Computed properties of Ba2Zn2O2SeTe (P3m1)

The starting structure is a calculated one from the Open Quantum Materials Database.

Method
r2SCAN: meta-GGA DFT, gave the structure
HSE06: hybrid DFT, at the r2SCAN geometry
PBEsol: plane-wave DFT, relaxed for itself
SevenNet-0: machine-learned potential, relaxed for itself

Computing times, on virtual CPUs of a shared AMD EPYC server
Method | k-points | One run
r2SCAN | 7×7×2 | 59 s on 1 CPU
PBEsol | 7×7×2 | 33 s on 1 CPU
r2SCAN+D3(BJ) | 7×7×2 | 28 s on 1 CPU
HSE06 | 4×4×1 | 39 s on 1 CPU
HISS | 4×4×1 | 64 s on 1 CPU
SevenNet-0 | n/a | under 1 s on 1 CPU
One run is the wall time to compute the 8-atom cell from scratch, at fixed geometry with those k-points, plus any analysis of its bands, orbitals and charges, which differs between methods.

Spin-orbit coupling is left out of the properties listed below, though the crystal holds Te.

Structure
The crystal is trigonal (P3m1). Its primitive cell in fractional coordinates:
a, b, c = 4.249, 4.249, 12.514 Å; α, β, γ = 90°, 90°, 120°
O 0.6667 0.3333 0.4215
O 0.6667 0.3333 0.9401
Zn 0.6667 0.3333 0.2709
Zn 0.6667 0.3333 0.789
Se 0.3333 0.6667 0.2037
Te 0 0 0.7043
Ba 0 0 0.9997
Ba 0.3333 0.6667 0.4816

Ba has 3 O at 2.56 to 2.57 Å.

Properties
Band gap (eV): r2SCAN gives 1.48, HSE06 gives 1.95, PBEsol gives 0.99
Formation energy (eV/atom): r2SCAN gives −1.901, PBEsol gives −1.719, SevenNet-0 gives −1.704
Volume per atom (Å³): r2SCAN gives 24.46, PBEsol gives 23.67, SevenNet-0 gives 25.25
Mean static permittivity: r2SCAN gives 11.6
Bulk modulus (GPa): PBEsol gives 52, SevenNet-0 gives 48
Harmonic-mean electron mass (m_e): r2SCAN gives 0.240, PBEsol gives 0.210
Harmonic-mean hole mass (m_e): r2SCAN gives 0.36, PBEsol gives 0.32
Long-wavelength refractive index: r2SCAN gives 2.29
Shear modulus (GPa): PBEsol gives 24, SevenNet-0 gives 18

In r2SCAN the gap is direct; the valence edge is mainly Te p.

Stability
At 0 K, r2SCAN finds no imaginary vibration at the zone centre.